Relaxed structures: Nb3V3AlSn

In Nb3V3AlSn, every V atom was replaced by Mo or W. Each began in the structure of Nb3V3AlSn, and the atoms and the lattice relaxed within its symmetry.

Nb3V3AlSn (R3), relaxed in r2SCAN (our DFT code):
{"group": "R3", "cell": {"a": 7.259, "c": 8.574}, "sites": [["Al", "3a", 0, 0, 0.2571], ["Nb", "9b", 0.0093, 0.2555, 0.0001], ["Sn", "3a", 0, 0, 0.736], ["V", "9b", 0.0696, 0.6727, 0.1655]]}

Nb3V3AlSn (R3), relaxed in PBEsol (our DFT code):
{"group": "R3", "cell": {"a": 7.189, "c": 8.542}, "sites": [["Al", "3a", 0, 0, 0.2572], ["Nb", "9b", 0.0095, 0.255, 0.0007], ["Sn", "3a", 0, 0, 0.7363], ["V", "9b", 0.0715, 0.6726, 0.1647]]}

Nb3V3AlSn (R3), relaxed in optB86b-vdW (VASP):
{"group": "R3", "cell": {"a": 7.269, "c": 8.553}, "sites": [["Al", "3a", 0, 0, 0.2586], ["Nb", "9b", 0.009, 0.2554, 0], ["Sn", "3a", 0, 0, 0.7343], ["V", "9b", 0.0673, 0.6716, 0.1656]]}

Nb3V3AlSn (R3), relaxed in r2SCAN+rVV10 (VASP):
{"group": "R3", "cell": {"a": 7.278, "c": 8.553}, "sites": [["Al", "3a", 0, 0, 0.258], ["Nb", "9b", 0.0087, 0.2558, 0.9996], ["Sn", "3a", 0, 0, 0.7349], ["V", "9b", 0.0675, 0.6715, 0.166]]}

Nb3V3AlSn (R3), relaxed in OFR2 (VASP):
{"group": "R3", "cell": {"a": 7.229, "c": 8.515}, "sites": [["Al", "3a", 0, 0, 0.2575], ["Nb", "9b", 0.0086, 0.2553, 0], ["Sn", "3a", 0, 0, 0.7353], ["V", "9b", 0.0681, 0.6717, 0.1656]]}

Nb3V3AlSn (R3), relaxed in HSE06 (our DFT code):
{"group": "R3", "cell": {"a": 7.304, "c": 8.378}, "sites": [["Al", "3a", 0, 0, 0.2602], ["Nb", "9b", 0.0075, 0.2549, 0.9997], ["Sn", "3a", 0, 0, 0.7323], ["V", "9b", 0.0611, 0.6712, 0.166]]}

Nb3Mo3AlSn (R3), relaxed in r2SCAN (our DFT code):
{"group": "R3", "cell": {"a": 7.26, "c": 8.877}, "sites": [["Al", "3a", 0, 0, 0.2502], ["Mo", "9b", 0.0846, 0.67, 0.1629], ["Nb", "9b", 0.0038, 0.2534, 0.0013], ["Sn", "3a", 0, 0, 0.7471]]}

Nb3Mo3AlSn (R3), relaxed in PBEsol (our DFT code):
{"group": "R3", "cell": {"a": 7.209, "c": 8.821}, "sites": [["Al", "3a", 0, 0, 0.2503], ["Mo", "9b", 0.0849, 0.6695, 0.1634], ["Nb", "9b", 0.0035, 0.253, 0.0007], ["Sn", "3a", 0, 0, 0.7471]]}

Nb3Mo3AlSn (R3), relaxed in optB86b-vdW (VASP):
{"group": "R3", "cell": {"a": 7.263, "c": 8.879}, "sites": [["Al", "3a", 0, 0, 0.2506], ["Mo", "9b", 0.0846, 0.6694, 0.1634], ["Nb", "9b", 0.0035, 0.2531, 0.0007], ["Sn", "3a", 0, 0, 0.7468]]}

Nb3Mo3AlSn (R3), relaxed in OFR2 (VASP):
{"group": "R3", "cell": {"a": 7.225, "c": 8.837}, "sites": [["Al", "3a", 0, 0, 0.2504], ["Mo", "9b", 0.0845, 0.6698, 0.1632], ["Nb", "9b", 0.0035, 0.2529, 0.0009], ["Sn", "3a", 0, 0, 0.747]]}

Nb3Mo3AlSn (R3), relaxed in HSE06 (our DFT code):
{"group": "R3", "cell": {"a": 7.228, "c": 8.846}, "sites": [["Al", "3a", 0, 0, 0.25], ["Mo", "9b", 0.0852, 0.6717, 0.1623], ["Nb", "9b", 0.0045, 0.2537, 0.0019], ["Sn", "3a", 0, 0, 0.7474]]}

Nb3W3AlSn (R3), relaxed in PBEsol (our DFT code):
{"group": "R3", "cell": {"a": 7.223, "c": 8.848}, "sites": [["Al", "3a", 0, 0, 0.2486], ["Nb", "9b", 0.0022, 0.2534, 0.9998], ["Sn", "3a", 0, 0, 0.7501], ["W", "9b", 0.0871, 0.6697, 0.1639]]}

Nb3W3AlSn (R3), relaxed in optB86b-vdW (VASP):
{"group": "R3", "cell": {"a": 7.267, "c": 8.901}, "sites": [["Al", "3a", 0, 0, 0.2488], ["Nb", "9b", 0.0024, 0.2534, 0], ["Sn", "3a", 0, 0, 0.7499], ["W", "9b", 0.0874, 0.6699, 0.1637]]}

Nb3W3AlSn (R3), relaxed in r2SCAN+rVV10 (VASP):
{"group": "R3", "cell": {"a": 7.258, "c": 8.895}, "sites": [["Al", "3a", 0, 0, 0.2493], ["Nb", "9b", 0.0028, 0.2534, 0.0001], ["Sn", "3a", 0, 0, 0.7492], ["W", "9b", 0.0873, 0.6697, 0.1637]]}

Nb3W3AlSn (R3), relaxed in MS-PBEl (VASP):
{"group": "R3", "cell": {"a": 7.247, "c": 8.88}, "sites": [["Al", "3a", 0, 0, 0.2491], ["Nb", "9b", 0.0022, 0.2529, 0.9999], ["Sn", "3a", 0, 0, 0.7494], ["W", "9b", 0.0868, 0.6694, 0.1639]]}

Nb3W3AlSn (R3), relaxed in OFR2 (VASP):
{"group": "R3", "cell": {"a": 7.233, "c": 8.86}, "sites": [["Al", "3a", 0, 0, 0.2487], ["Nb", "9b", 0.0022, 0.2533, 0], ["Sn", "3a", 0, 0, 0.7499], ["W", "9b", 0.087, 0.6697, 0.1637]]}

Nb3W3AlSn (R3), relaxed in HSE06 (our DFT code):
{"group": "R3", "cell": {"a": 7.244, "c": 8.877}, "sites": [["Al", "3a", 0, 0, 0.2481], ["Nb", "9b", 0.0027, 0.2535, 0.0006], ["Sn", "3a", 0, 0, 0.7502], ["W", "9b", 0.0872, 0.6704, 0.1633]]}
